Crystal record: Co2AgSi2 (P4/mbm)

This crystal was derived from Co2CuSi2 (P4/mbm) by replacing Cu by Ag.

r2SCAN: meta-GGA DFT (our DFT code), gave the structure
PBEsol: plane-wave DFT (our DFT code), relaxed for itself

Computing times, on virtual CPUs of a shared AMD EPYC server
Method | k-points | One run
r2SCAN (our DFT code) | 5×5×12 | 60 s on 1 CPU
PBEsol (our DFT code) | 5×5×12 | 31 s on 1 CPU
SCAN+rVV10 (VASP) | 5×5×12 | not given
LAK (VASP) | 5×5×12 | not given
HSE06 (our DFT code) | 5×5×11 | 39 s on 6 CPUs
One run is the wall time to compute the 10-atom cell from scratch, at fixed geometry with those k-points, plus any analysis of its bands, orbitals and charges, which differs between methods.

The properties listed below are for a state with no moment on Co. The resistivity is only the part that phonons cause in a perfect, ordered crystal, by the Boltzmann equation with harmonic phonons and no thermal expansion. In tests, half of 74 compounds measured 1.1 to 2 times r2SCAN's value, or 1.2 to 2.1 times PBEsol's, in part from their defects. A quarter measured more, carbides often several times as much, and a few about a third less than was computed. The mean over directions is the inverse of the mean conductivity, and is near a polycrystal's value.

Method | Formation energy (eV/atom) | Volume per atom (Å³) | Resistivity from phonons at 300 K (mean over directions), in μΩ cm | Bulk modulus (GPa)
r2SCAN | −0.197 | 11.93 | 13.1 | n/a
PBEsol | −0.406 | 11.84 | 12.8 | 206

It has no band gap in r2SCAN, and the states at the Fermi level are mainly Co d. It has none in HSE06 either.

At 0 K, r2SCAN finds no imaginary vibration in a supercell of 200 atoms.

data_Co2AgSi2
_symmetry_space_group_name_H-M 'P4/mbm'
_symmetry_Int_Tables_number 127
_cell_length_a 6.755
_cell_length_b 6.755
_cell_length_c 2.613
_cell_angle_alpha 90
_cell_angle_beta 90
_cell_angle_gamma 90
loop_
_atom_site_label
_atom_site_fract_x
_atom_site_fract_y
_atom_site_fract_z
Si1 0.1443 0.3557 0.5
Co1 0.3553 0.1447 0
Ag1 0 0 0.5